Relaxed structures: InAlTe3

Films of InAlTe3 were cut with (001), (010) or (100) faces. Each has the bulk's composition, and bare surfaces. Indices refer to the conventional cell of the ordered crystal (P21/c). The in-plane lattice was held at the bulk's, and all atoms relaxed.

InAlTe3 (P21/c), relaxed in PBEsol:
{"group": "P2_1/c", "cell": {"a": 7.391, "b": 8.107, "c": 13.274, "beta": 123.23}, "sites": [["Al", "4e", 0.2855, 0.0336, 0.3586], ["In", "4e", 0.0732, 0.744, 0.9958], ["Te", "4e", 0.1013, 0.5456, 0.1793], ["Te", "4e", 0.2777, 0.0482, 0.1599], ["Te", "4e", 0.4451, 0.7495, 0.4785]]}

InAlTe3 (P21/c), relaxed in r2SCAN+D4:
{"group": "P2_1/c", "cell": {"a": 7.465, "b": 8.171, "c": 13.404, "beta": 123.19}, "sites": [["Al", "4e", 0.2855, 0.0322, 0.3595], ["In", "4e", 0.0721, 0.7448, 0.9957], ["Te", "4e", 0.0952, 0.5467, 0.176], ["Te", "4e", 0.2708, 0.0464, 0.1611], ["Te", "4e", 0.4448, 0.747, 0.9812]]}

The (001) surface of InAlTe3 (P21/c), 11.1 Å film, relaxed in r2SCAN:
20
Lattice="7.5167 0 0 0 8.2447 0 0 0 22.5334" pbc="T T F"
Te 3.236 7.663 6.208
Te 4.316 3.269 6.602
Al 1.071 8.004 7.418
In 4.329 5.704 7.906
Te 0.315 2.083 8.221
Te 7.137 6.321 8.708
In 3.16 2.428 8.938
Al 6.653 0.418 9.991
Te 2.947 4.915 10.341
Te 4.146 0.418 10.522
Te 6.901 4.541 12.012
Te 0.583 0.793 12.193
Al 4.393 4.54 12.542
In 0.37 6.551 13.595
Te 3.91 2.199 13.825
Te 3.215 6.205 14.313
In 6.717 1.581 14.627
Al 2.459 3.882 15.116
Te 6.731 7.391 15.932
Te 0.294 3.541 16.326

The (001) surface of InAlTe3 (P21/c), 11.1 Å film, relaxed in PBEsol:
20
Lattice="7.3905 0 0 0 8.107 0 0 0 22.5334" pbc="T T F"
Te 3.266 7.613 6.282
Te 4.253 3.101 6.735
Al 1.085 7.908 7.496
In 4.292 5.591 7.94
Te 0.197 2.114 8.231
Te 7.074 6.174 8.792
In 2.991 2.381 9.063
Al 6.493 0.41 10.015
Te 2.867 4.907 10.372
Te 3.992 0.335 10.602
Te 6.869 4.389 11.931
Te 0.603 0.853 12.161
Al 4.368 4.463 12.519
In 0.479 6.434 13.47
Te 3.787 2.121 13.741
Te 3.273 6.168 14.302
In 6.569 1.538 14.594
Al 2.385 3.854 15.038
Te 6.608 7.155 15.798
Te 0.204 3.56 16.251

The (001) surface of InAlTe3 (P21/c), 11.1 Å film, relaxed in r2SCAN+D4:
20
Lattice="7.4661 0 0 0 8.1702 0 0 0 22.5334" pbc="T T F"
Te 3.221 7.611 6.215
Te 4.279 3.224 6.627
Al 1.052 7.945 7.415
In 4.296 5.659 7.928
Te 0.281 2.09 8.226
Te 7.1 6.246 8.713
In 3.115 2.394 8.961
Al 6.606 0.41 9.996
Te 2.908 4.878 10.356
Te 4.108 0.394 10.549
Te 6.864 4.479 11.985
Te 0.598 0.793 12.178
Al 4.366 4.495 12.537
In 0.391 6.479 13.572
Te 3.872 2.161 13.82
Te 3.225 6.175 14.307
In 6.676 1.574 14.605
Al 2.454 3.86 15.119
Te 6.693 7.309 15.907
Te 0.285 3.526 16.318

The (010) surface of InAlTe3 (P21/c), 12.2 Å film, relaxed in r2SCAN:
30
Lattice="7.5167 -0.0063 0 -0.1619 11.2981 0 0 0 24.6096" pbc="T T F"
Te 6.688 1.714 6.548
Te 2.891 3.822 6.545
Al 0.409 3.907 7.049
Te 6.847 6.118 7.566
Te 3.405 0.151 8.196
In 4.29 5.387 8.34
In 0.521 0.356 8.503
Te 2.871 7.396 9.801
Te 6.809 9.383 9.795
Al 4.191 9.658 9.936
Al 3.284 1.538 10.468
Te 4.67 3.748 10.731
Te 0.729 2.052 10.828
Te 3.945 11.063 12.235
In 3.146 5.582 12.306
In 6.823 11.228 12.303
Te 0.268 5.417 12.374
Te 4.407 7.698 13.781
Te 0.83 9.4 13.879
Al 6.962 7.184 14.142
Al 0.514 4.012 14.673
Te 6.71 1.744 14.809
Te 3.132 3.737 14.815
In 4.198 6.002 16.107
In 0.451 11.039 16.27
Te 7.082 5.797 16.413
Te 3.169 0.472 17.043
Al 4.086 9.553 17.56
Te 2.848 7.366 18.061
Te 6.568 9.468 18.065

The (010) surface of InAlTe3 (P21/c), 12.2 Å film, relaxed in PBEsol:
30
Lattice="7.3905 0.0113 0 -0.1329 11.1029 0 0 0 24.6096" pbc="T T F"
Te 6.501 1.702 6.62
Te 2.888 3.642 6.732
Al 0.407 3.814 7.232
Te 6.797 6.088 7.725
Te 3.39 0.173 8.192
In 0.524 0.327 8.527
In 4.262 5.293 8.464
Te 2.753 7.262 9.848
Te 6.745 9.184 9.843
Al 4.128 9.486 9.966
Al 3.231 1.56 10.459
Te 0.682 2.117 10.773
Te 4.689 3.703 10.842
Te 3.856 10.883 12.255
In 6.721 11.086 12.256
Te 0.227 5.326 12.355
In 3.092 5.529 12.354
Te 4.311 7.675 13.837
Te 0.927 9.249 13.768
Al 6.86 7.117 14.15
Al 0.499 3.929 14.644
Te 6.515 1.716 14.761
Te 3.116 3.627 14.766
In 4.153 5.884 16.082
In 0.501 10.839 16.146
Te 7.018 5.73 16.417
Te 3.168 0.531 16.885
Al 4.036 9.371 17.378
Te 6.517 9.2 17.877
Te 2.739 7.248 17.99

The (010) surface of InAlTe3 (P21/c), 12.2 Å film, relaxed in r2SCAN+D4:
30
Lattice="7.4661 0.0089 0 -0.1381 11.212 0 0 0 24.6096" pbc="T T F"
Te 6.623 1.713 6.588
Te 2.896 3.781 6.568
Al 0.419 3.876 7.083
Te 6.83 6.112 7.595
Te 3.391 0.147 8.206
In 4.282 5.359 8.358
In 0.515 0.331 8.528
Te 2.837 7.349 9.809
Te 6.789 9.298 9.842
Al 4.178 9.589 9.969
Al 3.266 1.543 10.469
Te 4.673 3.728 10.739
Te 0.718 2.057 10.826
In 3.132 5.558 12.293
Te 3.924 11 12.256
In 6.796 11.169 12.317
Te 0.26 5.39 12.353
Te 4.382 7.668 13.784
Te 0.871 9.33 13.87
Al 6.93 7.153 14.141
Al 0.514 3.978 14.641
Te 6.639 1.748 14.8
Te 3.125 3.687 14.768
In 4.179 5.941 16.082
In 0.48 10.96 16.252
Te 7.055 5.757 16.403
Te 3.166 0.502 17.014
Al 4.083 9.487 17.526
Te 2.821 7.314 18.022
Te 6.56 9.392 18.041

The (100) surface of InAlTe3 (P21/c), 12.4 Å film, relaxed in r2SCAN:
40
Lattice="13.4758 0 0 0 8.2447 0 0 0 24.6836" pbc="T T F"
Te 11.096 5.381 6.123
Te 4.358 6.986 6.123
Te 8.204 0.801 7.339
Te 1.466 3.322 7.339
Al 12.704 4.685 8.023
Al 5.966 7.682 8.023
In 2.962 5.809 8.183
In 9.7 6.558 8.183
Te 7.163 5.295 8.612
Te 0.425 7.072 8.612
In 9.417 1.905 9.673
In 2.679 2.218 9.673
Te 4.505 0.173 10.067
Te 11.243 3.949 10.067
Te 3.7 4.687 10.711
Te 10.438 7.68 10.711
Al 6.334 4.571 10.98
Al 13.072 7.796 10.98
Te 0.617 1.902 11.686
Te 7.355 2.22 11.686
Te 7.261 6.025 12.998
Te 0.523 6.343 12.998
Al 1.544 0.449 13.704
Al 8.282 3.674 13.704
Te 4.178 0.565 13.972
Te 10.916 3.558 13.972
Te 3.373 4.296 14.616
Te 10.111 8.071 14.616
In 11.937 6.027 15.011
In 5.199 6.34 15.011
Te 0.715 1.173 16.072
Te 7.453 2.949 16.072
In 4.916 1.687 16.5
In 11.654 2.435 16.5
Al 8.65 0.563 16.66
Al 1.912 3.559 16.66
Te 13.15 4.923 17.344
Te 6.412 7.444 17.344
Te 10.258 1.259 18.56
Te 3.52 2.864 18.56

The (100) surface of InAlTe3 (P21/c), 12.4 Å film, relaxed in PBEsol:
40
Lattice="13.274 0 0 0 8.107 0 0 0 24.6836" pbc="T T F"
Te 10.896 5.212 6.19
Te 4.259 6.949 6.19
Te 8.087 0.819 7.422
Te 1.45 3.235 7.422
Al 12.506 4.605 8.107
Al 5.869 7.555 8.107
In 2.901 5.729 8.239
In 9.538 6.431 8.239
Te 7.018 5.138 8.609
Te 0.381 7.023 8.609
In 9.25 1.872 9.782
In 2.613 2.181 9.782
Te 4.42 0.123 10.188
Te 11.057 3.93 10.188
Te 3.589 4.67 10.788
Te 10.226 7.49 10.788
Al 6.224 4.502 11.009
Al 12.861 7.659 11.009
Te 0.518 1.936 11.736
Te 7.155 2.118 11.736
Te 7.242 5.989 12.947
Te 0.605 6.171 12.947
Al 1.536 0.448 13.675
Al 8.173 3.605 13.675
Te 4.171 0.617 13.896
Te 10.808 3.437 13.896
Te 3.34 4.177 14.496
Te 9.977 7.984 14.496
In 11.784 5.926 14.902
In 5.147 6.235 14.902
Te 0.742 1.084 16.075
Te 7.379 2.969 16.075
In 4.859 1.676 16.445
In 11.496 2.378 16.445
Al 8.528 0.552 16.576
Al 1.891 3.502 16.576
Te 12.947 4.872 17.262
Te 6.31 7.288 17.262
Te 10.138 1.158 18.494
Te 3.501 2.895 18.494

The (100) surface of InAlTe3 (P21/c), 12.4 Å film, relaxed in r2SCAN+D4:
40
Lattice="13.4018 0 0 0 8.1702 0 0 0 24.6836" pbc="T T F"
Te 11.015 5.299 6.146
Te 4.314 6.956 6.146
Te 8.157 0.818 7.362
Te 1.456 3.267 7.362
Al 12.631 4.64 8.046
Al 5.93 7.615 8.046
In 2.935 5.756 8.2
In 9.636 6.5 8.2
Te 7.11 5.217 8.613
Te 0.409 7.038 8.613
In 9.353 1.896 9.707
In 2.652 2.189 9.707
Te 4.492 0.167 10.104
Te 11.193 3.918 10.104
Te 3.658 4.659 10.737
Te 10.359 7.596 10.737
Al 6.287 4.523 10.988
Al 12.988 7.733 10.988
Te 0.594 1.91 11.714
Te 7.295 2.175 11.714
Te 7.241 5.995 12.97
Te 0.54 6.26 12.97
Al 1.548 0.438 13.696
Al 8.249 3.648 13.696
Te 4.177 0.574 13.947
Te 10.878 3.511 13.947
Te 3.343 4.252 14.579
Te 10.044 8.003 14.579
In 11.883 5.981 14.977
In 5.182 6.274 14.977
Te 0.725 1.132 16.07
Te 7.426 2.953 16.07
In 4.899 1.671 16.483
In 11.6 2.414 16.483
Al 8.605 0.555 16.638
Al 1.904 3.53 16.638
Te 13.079 4.904 17.322
Te 6.378 7.352 17.322
Te 10.221 1.214 18.538
Te 3.521 2.871 18.538
